Relaxed structures: Au4PO4Br

In Au4PO4Br, every Br atom was replaced by Cl or I. Each began in the structure of Au4PO4Br, and the atoms and the lattice relaxed within its symmetry.

Au4PO4I (C2/m), unstable to distortion according to a learned potential, relaxed in r2SCAN (VASP):
{"group": "C2/m", "cell": {"a": 12.437, "b": 3.564, "c": 8.603, "beta": 116.0}, "sites": [["Au", "4i", 0.1339, 0.5, 0.528], ["Au", "4i", 0.1943, 0.5, 0.1054], ["I", "2a", 0, 0, 0], ["O", "4i", 0.1841, 0.5, 0.8639], ["O", "4i", 0.2366, 0.5, 0.3627], ["P", "2c", 0, 0, 0.5]]}
